Relaxed structures: MoAg

In MoAg, every Mo atom was replaced by W or Re. Each began in the structure of MoAg, and the atoms and the lattice relaxed within its symmetry.

MoAg (Pm-3m), unstable to distortion according to a learned potential, relaxed in RPBE (GPAW):
{"group": "Pm-3m", "cell": {"a": 3.241}, "sites": [["Ag", "1a", 0, 0, 0], ["Mo", "1b", 0.5, 0.5, 0.5]]}

MoAg (Pm-3m), unstable to distortion according to a learned potential, relaxed in r2SCAN+rVV10 (VASP):
{"group": "Pm-3m", "cell": {"a": 3.192}, "sites": [["Ag", "1a", 0, 0, 0], ["Mo", "1b", 0.5, 0.5, 0.5]]}

WAg (Pm-3m), unstable to distortion according to a learned potential, relaxed in r2SCAN (our DFT code):
{"group": "Pm-3m", "cell": {"a": 3.194}, "sites": [["Ag", "1a", 0, 0, 0], ["W", "1b", 0.5, 0.5, 0.5]]}

WAg (Pm-3m), unstable to distortion according to a learned potential, relaxed in RPBE (GPAW):
{"group": "Pm-3m", "cell": {"a": 3.233}, "sites": [["Ag", "1a", 0, 0, 0], ["W", "1b", 0.5, 0.5, 0.5]]}

WAg (Pm-3m), unstable to distortion according to a learned potential, relaxed in r2SCAN+rVV10 (VASP):
{"group": "Pm-3m", "cell": {"a": 3.189}, "sites": [["Ag", "1a", 0, 0, 0], ["W", "1b", 0.5, 0.5, 0.5]]}

ReAg (Pm-3m), unstable to distortion according to a learned potential, relaxed in PBE (our DFT code):
{"group": "Pm-3m", "cell": {"a": 3.166}, "sites": [["Ag", "1a", 0, 0, 0], ["Re", "1b", 0.5, 0.5, 0.5]]}

ReAg (Pm-3m), unstable to distortion according to a learned potential, relaxed in RPBE (GPAW):
{"group": "Pm-3m", "cell": {"a": 3.181}, "sites": [["Ag", "1a", 0, 0, 0], ["Re", "1b", 0.5, 0.5, 0.5]]}

ReAg (Pm-3m), unstable to distortion according to a learned potential, relaxed in r2SCAN+rVV10 (VASP):
{"group": "Pm-3m", "cell": {"a": 3.134}, "sites": [["Ag", "1a", 0, 0, 0], ["Re", "1b", 0.5, 0.5, 0.5]]}
